Tetragonal LaGaSiN from first principles

LaGaSiN was derived from LaRhSiN (P4/nmm) by replacing Rh by Ga.

We optimised the atoms and lattice with plane-wave r2SCAN, keeping the symmetry. For comparison we relaxed it with the hybrid HSE06, PBEsol and the machine-learned potential PET-OMat-S.

Computing times, on virtual CPUs of a shared AMD EPYC server
Method | k-points | One run
r2SCAN | 9×9×4 | 49 s on 1 CPU
PBEsol | 9×9×4 | 25 s on 1 CPU
r2SCAN+SOC | 9×9×4 | 96 s on 1 CPU
HSE06 | 7×7×3 | 80 s on 2 CPUs
HISS | 7×7×3 | 80 s on 2 CPUs
PET-OMat-S | n/a | under 1 s on 1 CPU
One run is the wall time to compute the 8-atom cell from scratch, at fixed geometry with those k-points, plus any analysis of its bands, orbitals and charges, which differs between methods.

A machine-learned potential finds that this structure, once disturbed, distorts and gains at least 47 meV per atom. HSE06 tends to make a metal's bands too wide and its moments too large, so a GGA is often nearer to measurement. The density of states is a broadened average over interpolated bands, and can be 20% or more from the value at the Fermi level itself.

The crystal is tetragonal (P4/nmm). Its primitive cell in POSCAR format:
LaGaSiN
1.0
4.1886 0 0
0 4.1886 0
0 0 8.1434
N Si Ga La
2 2 2 2
Direct
0.5 0 0.6264
0 0.5 0.3736
0.5 0 0.8391
0 0.5 0.1609
0 0 0
0.5 0.5 0
0.5 0 0.3403
0 0.5 0.6597

Property | Method and value
Formation energy (eV/atom) | r2SCAN gives −0.770, HSE06 gives −0.673, PBEsol gives −0.735, PET-OMat-S gives −0.694
Volume per atom (Å³) | r2SCAN gives 17.86, HSE06 gives 17.80, PBEsol gives 17.32, PET-OMat-S gives 18.14
Bulk modulus (GPa) | PBEsol gives 94, PET-OMat-S gives 80
Density of states at E_F (states/eV per atom) | r2SCAN gives 0.35, HSE06 gives 0.32, PBEsol gives 0.43
Highest phonon at Γ (cm⁻¹) | HSE06 gives 832, PBEsol gives 814, PET-OMat-S gives 799

It has no band gap in r2SCAN. It has none in HSE06 or HISS either.

At 0 K, PBEsol finds no imaginary vibration at the zone centre, though PET-OMat-S finds it unstable, with imaginary vibration in a supercell of 32 atoms (down to 55i cm⁻¹).